Monoclinic Sn3V2O8 from first principles

The starting structure is that of Pb3V2O8 (C2), with Pb replaced by Sn.

VASP relaxed the cell in rev-vdW-DF2, with PBE PAW potentials (O, V_sv, Sn_d), a 520 eV cutoff, Gaussian smearing of 0.02 eV.

Computing times, on virtual CPUs of a shared server
Method | k-points | One run
rev-vdW-DF2 (VASP) | 5×5×4 | 5.5 min on 2 CPUs
One run is the wall time to compute the 13-atom cell from scratch, at fixed geometry with those k-points, plus any analysis of its bands, orbitals and charges, which differs between methods.

Property | rev-vdW-DF2
Band gap (eV) | 1.95
Formation energy (eV/atom) | −2.046
Volume per atom (Å³) | 15.47
Harmonic-mean electron mass (m_e) | 1.581
Harmonic-mean hole mass (m_e) | 1.14
Highest TO phonon at Γ (cm⁻¹) | 811

In rev-vdW-DF2 the gap is direct; the valence edge is mainly O p and Sn s; the conduction edge is mainly V d.

At 0 K, rev-vdW-DF2 finds almost no stiffness against one strain.

Monoclinic, C2 (No. 5), with a = 9.343 Å, b = 6.428 Å, c = 7.444 Å, β = 115.9°
O 4c (0.231, 0.440, 0.046), 4c (0.301, 0.069, 0.325), 4c (0.037, 0.706, 0.211), 4c (0.035, 0.296, 0.294)
V 4c (0.408, 0.004, 0.194)
Sn 4c (0.275, 0.412, 0.366), 2a (0, 0.971, 0)

V has 4 O at 1.72 to 1.74 Å.